Relaxed structures from a DFT study of interstitial W in Si (Fd-3m)

They can include metastable forms and reference structures, such as a clean host or a free molecule. Learned potentials proposed many of the starting structures, and made any amorphous part.

A periodic cell (Si54W, charge +2, net moment 2 μB), relaxed in DD-RSH-CAM:
55
Lattice="8.1665 -8.1665 0 8.1665 0 8.1665 0 -8.1665 8.1665" pbc="T T T"
Si 7.475 -6.121 2.047
Si 4.766 -3.413 2.048
Si 1.984 -0.736 2.007
Si 6.122 -7.482 3.409
Si 3.406 -4.767 3.409
Si 8.84 -10.215 3.454
Si 7.476 -8.835 4.768
Si 4.763 -6.126 4.755
Si 10.181 -6.114 4.772
Si 2.055 -3.412 4.768
Si 7.475 -3.413 4.753
Si 4.774 -0.707 4.772
Si 8.847 -12.915 6.145
Si 6.141 -10.209 6.147
Si 11.558 -10.201 6.144
Si 3.406 -7.481 6.118
Si 8.853 -7.498 6.143
Si 6.119 -4.77 6.117
Si 7.493 -11.564 7.49
Si 10.202 -8.853 7.491
Si 4.764 -8.838 7.468
Si 2.051 -6.124 7.468
Si 7.475 -6.127 7.466
Si 12.931 -6.126 7.504
Si 4.762 -3.413 7.466
Si 10.138 -3.349 7.56
Si 7.542 -0.753 7.56
Si 6.135 -12.918 8.843
Si 11.55 -12.912 8.837
Si 6.143 -7.508 8.837
Si 11.558 -7.499 8.843
Si 8.853 -15.612 8.854
Si 3.443 -10.202 8.854
Si 8.847 -10.209 8.853
Si 14.246 -10.225 8.864
Si 8.831 -4.81 8.862
Si 4.76 -6.131 10.124
Si 10.204 -11.564 10.194
Si 7.491 -8.852 10.195
Si 12.928 -8.835 10.214
Si 10.221 -6.129 10.214
Si 7.523 -3.369 10.185
Si 11.539 -15.686 11.466
Si 14.309 -12.907 11.507
Si 8.854 -12.916 11.554
Si 6.138 -10.201 11.554
Si 11.552 -10.209 11.55
Si 8.845 -7.503 11.551
W 12.927 -14.295 12.931
Si 12.914 -11.515 12.941
Si 10.217 -8.838 12.92
Si 7.536 -6.145 12.943
Si 8.846 -10.21 14.247
Si 14.387 -15.723 14.343
Si 11.505 -12.83 14.342

A periodic cell (Si54W, charge +1, net moment 1 μB), relaxed in DD-RSH-CAM:
55
Lattice="8.1665 -8.1665 0 8.1665 0 8.1665 0 -8.1665 8.1665" pbc="T T T"
Si 7.472 -6.112 2.045
Si 4.777 -3.416 2.046
Si 2.014 -0.704 2.033
Si 8.844 -10.211 3.441
Si 6.121 -7.484 3.406
Si 3.405 -4.768 3.406
Si 7.477 -8.84 4.768
Si 4.764 -6.125 4.759
Si 10.172 -6.083 4.767
Si 2.049 -3.411 4.768
Si 7.486 -3.404 4.757
Si 4.801 -0.719 4.764
Si 8.84 -12.928 6.13
Si 6.126 -10.216 6.131
Si 11.566 -10.203 6.129
Si 3.404 -7.485 6.122
Si 8.853 -7.49 6.128
Si 6.123 -4.766 6.122
Si 7.488 -11.567 7.474
Si 4.769 -8.84 7.473
Si 10.207 -8.849 7.473
Si 2.049 -6.119 7.471
Si 7.48 -6.132 7.47
Si 12.93 -6.122 7.468
Si 4.758 -3.41 7.471
Si 10.158 -3.351 7.581
Si 7.534 -0.73 7.58
Si 6.128 -12.926 8.825
Si 11.555 -12.916 8.845
Si 8.847 -10.209 8.833
Si 6.14 -7.501 8.845
Si 11.566 -7.49 8.825
Si 8.863 -15.61 8.871
Si 3.444 -10.19 8.874
Si 14.248 -10.226 8.872
Si 8.83 -4.808 8.87
Si 4.763 -6.126 10.14
Si 10.201 -11.56 10.184
Si 7.495 -8.856 10.184
Si 12.916 -8.836 10.212
Si 10.221 -6.139 10.212
Si 7.509 -3.383 10.196
Si 11.549 -15.677 11.516
Si 14.311 -12.912 11.519
Si 8.85 -12.905 11.552
Si 6.15 -10.206 11.553
Si 11.546 -10.213 11.556
Si 8.843 -7.512 11.554
W 12.931 -14.291 12.928
Si 12.896 -11.535 12.934
Si 10.209 -8.846 12.924
Si 7.523 -6.163 12.935
Si 14.389 -15.754 14.323
Si 11.47 -12.829 14.326
Si 8.846 -10.208 14.279

A periodic cell (Si54W), relaxed in DD-RSH-CAM:
55
Lattice="8.1665 -8.1665 0 8.1665 0 8.1665 0 -8.1665 8.1665" pbc="T T T"
Si 7.513 -6.11 2.026
Si 4.776 -3.389 2.027
Si 2.057 -0.654 2.029
Si 8.863 -10.201 3.381
Si 6.132 -7.471 3.379
Si 3.415 -4.753 3.39
Si 7.5 -8.833 4.722
Si 4.775 -6.113 4.746
Si 2.055 -3.393 4.745
Si 10.184 -6.143 4.8
Si 7.509 -3.374 4.759
Si 4.791 -0.657 4.758
Si 8.862 -12.931 6.109
Si 6.161 -10.173 6.136
Si 11.595 -10.202 6.107
Si 3.401 -7.473 6.107
Si 8.842 -7.495 6.135
Si 6.133 -4.739 6.107
Si 7.494 -11.586 7.466
Si 4.747 -8.84 7.464
Si 10.254 -8.83 7.464
Si 2.042 -6.125 7.475
Si 7.505 -6.083 7.461
Si 12.95 -6.118 7.468
Si 4.781 -3.386 7.479
Si 10.215 -3.385 7.467
Si 7.495 -0.671 7.485
Si 8.857 -15.644 8.843
Si 6.133 -12.928 8.846
Si 11.573 -12.925 8.8
Si 3.404 -10.199 8.845
Si 8.824 -10.156 8.793
Si 14.301 -10.2 8.845
Si 6.175 -7.509 8.791
Si 11.592 -7.471 8.846
Si 8.863 -4.743 8.845
Si 10.168 -11.506 10.124
Si 4.828 -6.167 10.127
Si 12.937 -8.853 10.196
Si 7.497 -8.834 10.221
Si 10.219 -6.115 10.194
Si 7.483 -3.398 10.197
Si 11.603 -15.658 11.569
Si 8.839 -12.895 11.566
W 11.578 -12.923 11.577
Si 14.323 -12.948 11.575
Si 6.133 -10.199 11.572
Si 11.558 -10.182 11.575
Si 8.862 -7.473 11.573
Si 10.203 -8.849 12.927
Si 7.489 -6.133 12.93
Si 12.983 -11.522 12.97
Si 14.307 -15.649 14.302
Si 11.583 -12.918 14.316
Si 8.852 -10.192 14.302

A periodic cell (Si54W, charge -1, net moment 1 μB), relaxed in DD-RSH-CAM:
55
Lattice="8.1665 -8.1665 0 8.1665 0 8.1665 0 -8.1665 8.1665" pbc="T T T"
Si 7.514 -6.112 2.023
Si 4.777 -3.391 2.029
Si 2.055 -0.653 2.023
Si 8.86 -10.198 3.384
Si 6.136 -7.474 3.384
Si 3.414 -4.753 3.399
Si 7.499 -8.835 4.741
Si 10.17 -6.158 4.779
Si 4.779 -6.116 4.751
Si 2.05 -3.389 4.751
Si 7.512 -3.387 4.756
Si 4.778 -0.654 4.757
Si 8.859 -12.925 6.122
Si 6.155 -10.176 6.149
Si 11.586 -10.198 6.122
Si 3.41 -7.474 6.121
Si 8.844 -7.492 6.145
Si 6.136 -4.747 6.122
Si 7.501 -11.576 7.477
Si 4.757 -8.831 7.479
Si 10.24 -8.834 7.476
Si 2.058 -6.111 7.479
Si 7.502 -6.094 7.475
Si 12.937 -6.105 7.458
Si 4.764 -3.403 7.482
Si 10.229 -3.397 7.458
Si 7.496 -0.672 7.476
Si 8.86 -15.639 8.832
Si 6.131 -12.928 8.843
Si 11.573 -12.928 8.83
Si 3.406 -10.202 8.843
Si 8.823 -10.157 8.825
Si 14.296 -10.205 8.833
Si 6.178 -7.508 8.824
Si 11.593 -7.469 8.843
Si 8.866 -4.741 8.843
Si 10.171 -11.509 10.091
Si 4.822 -6.167 10.092
Si 12.94 -8.854 10.193
Si 7.5 -8.833 10.229
Si 10.22 -6.114 10.194
Si 7.48 -3.394 10.193
Si 11.595 -15.652 11.558
Si 8.847 -12.904 11.558
W 11.578 -12.923 11.557
Si 14.313 -12.937 11.566
Si 6.133 -10.199 11.579
Si 11.565 -10.19 11.564
Si 8.865 -7.47 11.582
Si 12.998 -11.509 12.948
Si 10.217 -8.851 12.926
Si 7.485 -6.118 12.927
Si 14.302 -15.643 14.298
Si 11.581 -12.92 14.278
Si 8.858 -10.198 14.297

A periodic cell (Si54W, charge +4), relaxed in DD-RSH-CAM:
55
Lattice="8.1665 -8.1665 0 8.1665 0 8.1665 0 -8.1665 8.1665" pbc="T T T"
Si 7.486 -6.143 1.994
Si 2.022 -0.682 1.993
Si 4.764 -3.405 2.05
Si 8.874 -10.221 3.386
Si 6.113 -7.459 3.386
Si 3.414 -4.753 3.41
Si 7.505 -8.829 4.679
Si 2.057 -3.397 4.75
Si 4.772 -6.109 4.75
Si 10.223 -6.121 4.814
Si 7.492 -3.374 4.783
Si 4.796 -0.681 4.784
Si 8.881 -12.916 6.106
Si 11.572 -10.215 6.107
Si 6.221 -10.119 6.149
Si 3.423 -7.455 6.107
Si 8.806 -7.523 6.128
Si 6.118 -4.758 6.107
Si 7.484 -11.62 7.471
Si 4.718 -8.851 7.472
Si 10.279 -8.804 7.456
Si 2.042 -6.128 7.49
Si 7.529 -6.052 7.457
Si 12.972 -6.144 7.492
Si 4.791 -3.373 7.48
Si 10.19 -3.357 7.493
Si 7.499 -0.665 7.456
Si 8.783 -10.097 8.721
Si 6.241 -7.548 8.723
Si 8.846 -15.652 8.823
Si 11.589 -12.911 8.813
Si 14.317 -10.185 8.814
Si 6.113 -12.914 8.859
Si 3.421 -10.218 8.861
Si 11.577 -7.456 8.861
Si 8.88 -4.755 8.861
Si 10.091 -11.482 10.183
Si 12.967 -8.838 10.161
Si 4.839 -6.254 10.179
Si 10.234 -6.099 10.213
Si 7.494 -3.368 10.162
Si 7.502 -8.834 10.273
Si 11.592 -15.734 11.538
Si 8.774 -12.907 11.536
W 11.599 -12.904 11.524
Si 14.351 -12.924 11.532
Si 11.579 -10.144 11.534
Si 6.12 -10.216 11.562
Si 8.882 -7.454 11.563
Si 10.209 -8.838 12.946
Si 7.493 -6.126 12.942
Si 12.942 -11.545 13.055
Si 14.306 -15.647 14.285
Si 8.85 -10.19 14.286
Si 11.579 -12.918 14.399

A periodic cell (Si54W, charge -2, net moment 2 μB), relaxed in DD-RSH-CAM:
55
Lattice="8.1665 -8.1665 0 8.1665 0 8.1665 0 -8.1665 8.1665" pbc="T T T"
Si 7.486 -6.12 2.034
Si 4.773 -3.4 2.04
Si 2.026 -0.704 2.006
Si 8.846 -10.21 3.408
Si 6.131 -7.494 3.41
Si 3.395 -4.757 3.41
Si 10.222 -6.116 4.742
Si 7.483 -3.404 4.744
Si 4.777 -0.656 4.744
Si 7.485 -8.856 4.778
Si 4.764 -6.125 4.758
Si 2.041 -3.396 4.78
Si 8.826 -12.947 6.122
Si 6.105 -10.241 6.126
Si 11.589 -10.177 6.124
Si 3.398 -7.488 6.13
Si 8.866 -7.47 6.119
Si 6.129 -4.764 6.129
Si 7.483 -11.577 7.481
Si 4.771 -8.847 7.483
Si 10.213 -8.837 7.479
Si 2.038 -6.122 7.484
Si 7.49 -6.129 7.485
Si 12.934 -6.121 7.49
Si 4.756 -3.405 7.483
Si 10.186 -3.367 7.486
Si 7.51 -0.716 7.484
Si 8.837 -15.649 8.849
Si 6.118 -12.937 8.84
Si 8.847 -10.207 8.843
Si 11.578 -7.478 8.838
Si 8.857 -4.767 8.848
Si 11.571 -12.939 8.867
Si 3.417 -10.214 8.853
Si 14.278 -10.204 8.851
Si 6.121 -7.481 8.866
Si 10.205 -11.571 10.196
Si 12.92 -8.851 10.207
Si 7.49 -8.846 10.197
Si 4.764 -6.124 10.205
Si 10.209 -6.131 10.201
Si 7.501 -3.381 10.173
Si 11.507 -15.702 11.511
Si 14.345 -12.886 11.516
Si 8.863 -12.935 11.575
Si 6.124 -10.183 11.577
Si 11.569 -10.236 11.579
Si 8.83 -7.483 11.577
W 12.931 -14.291 12.925
Si 12.918 -11.594 12.916
Si 10.212 -8.846 12.912
Si 7.472 -6.131 12.913
Si 8.846 -10.211 14.264
Si 14.349 -15.691 14.405
Si 11.502 -12.9 14.404

A periodic cell (Si54W, charge +3, net moment 3 μB), relaxed in DD-RSH-CAM:
55
Lattice="8.1665 -8.1665 0 8.1665 0 8.1665 0 -8.1665 8.1665" pbc="T T T"
Si 7.492 -6.138 2.003
Si 4.767 -3.401 2.038
Si 2.028 -0.673 2.003
Si 8.872 -10.209 3.396
Si 6.124 -7.463 3.395
Si 3.414 -4.753 3.401
Si 7.497 -8.837 4.703
Si 4.772 -6.107 4.745
Si 2.059 -3.397 4.745
Si 10.152 -6.182 4.838
Si 7.499 -3.375 4.767
Si 4.792 -0.669 4.769
Si 8.869 -12.917 6.103
Si 11.578 -10.207 6.104
Si 3.418 -7.464 6.103
Si 6.128 -4.754 6.103
Si 6.201 -10.132 6.182
Si 8.791 -7.542 6.184
Si 7.494 -11.609 7.478
Si 4.724 -8.838 7.479
Si 10.27 -8.835 7.48
Si 2.029 -6.138 7.464
Si 7.5 -6.063 7.479
Si 12.961 -6.134 7.475
Si 4.802 -3.365 7.463
Si 10.202 -3.371 7.475
Si 7.501 -0.667 7.453
Si 8.846 -15.652 8.824
Si 11.581 -12.918 8.77
Si 14.318 -10.184 8.821
Si 8.791 -10.131 8.775
Si 6.203 -7.541 8.775
Si 6.12 -12.921 8.855
Si 3.414 -10.212 8.857
Si 11.582 -7.461 8.856
Si 8.874 -4.752 8.854
Si 10.153 -11.49 10.131
Si 4.84 -6.185 10.132
Si 12.969 -8.833 10.168
Si 10.229 -6.104 10.203
Si 7.504 -3.365 10.168
Si 7.497 -8.836 10.257
Si 11.574 -15.689 11.558
Si 8.811 -12.925 11.556
W 11.581 -12.92 11.553
Si 14.353 -12.913 11.555
Si 6.12 -10.212 11.565
Si 11.587 -10.148 11.557
Si 8.875 -7.459 11.564
Si 10.204 -8.836 12.935
Si 7.498 -6.13 12.935
Si 13.007 -11.493 13.004
Si 14.306 -15.645 14.285
Si 11.581 -12.92 14.335
Si 8.856 -10.195 14.284

A periodic cell (Si54W), relaxed in HSE06:
55
Lattice="8.1665 -8.1665 0 8.1665 0 8.1665 0 -8.1665 8.1665" pbc="T T T"
Si 2.007 -0.716 2.032
Si 7.473 -6.124 2.059
Si 4.765 -3.417 2.058
Si 8.833 -10.222 3.444
Si 6.113 -7.497 3.42
Si 3.393 -4.777 3.42
Si 7.471 -8.854 4.787
Si 4.753 -6.137 4.776
Si 10.181 -6.113 4.758
Si 2.035 -3.418 4.785
Si 7.474 -3.417 4.76
Si 4.781 -0.713 4.758
Si 8.821 -12.946 6.137
Si 6.11 -10.234 6.14
Si 11.564 -10.206 6.136
Si 3.389 -7.499 6.139
Si 8.852 -7.492 6.137
Si 6.115 -4.774 6.138
Si 7.478 -11.58 7.49
Si 4.761 -8.856 7.487
Si 10.2 -8.857 7.488
Si 2.032 -6.126 7.489
Si 7.471 -6.148 7.488
Si 12.925 -6.129 7.532
Si 4.743 -3.418 7.488
Si 10.157 -3.381 7.539
Si 7.508 -0.729 7.541
Si 8.838 -10.218 8.848
Si 8.84 -15.637 8.869
Si 6.125 -12.931 8.857
Si 11.552 -12.937 8.866
Si 3.418 -10.216 8.867
Si 14.25 -10.227 8.871
Si 6.118 -7.505 8.865
Si 11.553 -7.503 8.854
Si 8.83 -4.808 8.869
Si 10.192 -11.574 10.199
Si 7.482 -8.863 10.199
Si 12.906 -8.855 10.226
Si 10.202 -6.15 10.225
Si 4.751 -6.139 10.184
Si 7.495 -3.398 10.2
Si 11.523 -15.705 11.532
Si 14.309 -12.906 11.535
Si 8.848 -12.925 11.573
Si 6.133 -10.212 11.57
Si 11.54 -10.23 11.574
Si 8.824 -7.513 11.575
W 12.923 -14.3 12.923
Si 12.895 -11.56 12.933
Si 10.198 -8.856 12.928
Si 7.492 -6.159 12.931
Si 8.834 -10.219 14.28
Si 14.333 -15.716 14.37
Si 11.507 -12.891 14.373

A periodic cell (Si54W), relaxed in DD-RSH-CAM:
55
Lattice="8.1665 -8.1665 0 8.1665 0 8.1665 0 -8.1665 8.1665" pbc="T T T"
Si 2.012 -0.713 2.036
Si 7.476 -6.127 2.057
Si 4.763 -3.414 2.057
Si 8.835 -10.223 3.438
Si 6.114 -7.497 3.42
Si 3.391 -4.775 3.417
Si 7.472 -8.858 4.781
Si 4.753 -6.135 4.774
Si 10.176 -6.111 4.759
Si 2.034 -3.417 4.783
Si 7.475 -3.414 4.764
Si 4.776 -0.71 4.757
Si 8.825 -12.946 6.142
Si 6.108 -10.231 6.141
Si 11.564 -10.208 6.138
Si 3.391 -7.5 6.137
Si 8.846 -7.494 6.137
Si 6.116 -4.774 6.138
Si 7.475 -11.58 7.49
Si 4.757 -8.857 7.492
Si 10.202 -8.854 7.488
Si 2.032 -6.133 7.49
Si 7.473 -6.143 7.49
Si 12.924 -6.13 7.535
Si 4.746 -3.417 7.49
Si 10.165 -3.386 7.534
Si 7.501 -0.725 7.536
Si 8.839 -10.218 8.845
Si 8.84 -15.645 8.868
Si 6.125 -12.932 8.861
Si 11.548 -12.936 8.863
Si 3.413 -10.217 8.868
Si 14.255 -10.228 8.87
Si 6.12 -7.506 8.864
Si 11.554 -7.505 8.861
Si 8.828 -4.797 8.87
Si 10.191 -11.572 10.199
Si 7.483 -8.866 10.198
Si 12.911 -8.86 10.226
Si 4.751 -6.138 10.179
Si 10.197 -6.146 10.222
Si 7.489 -3.399 10.205
Si 11.521 -15.697 11.533
Si 14.312 -12.914 11.535
Si 8.844 -12.923 11.572
Si 6.132 -10.21 11.573
Si 11.541 -10.23 11.577
Si 8.828 -7.516 11.574
W 12.924 -14.3 12.92
Si 12.9 -11.562 12.931
Si 10.196 -8.859 12.933
Si 7.498 -6.16 12.932
Si 8.834 -10.22 14.289
Si 14.329 -15.711 14.368
Si 11.511 -12.895 14.369
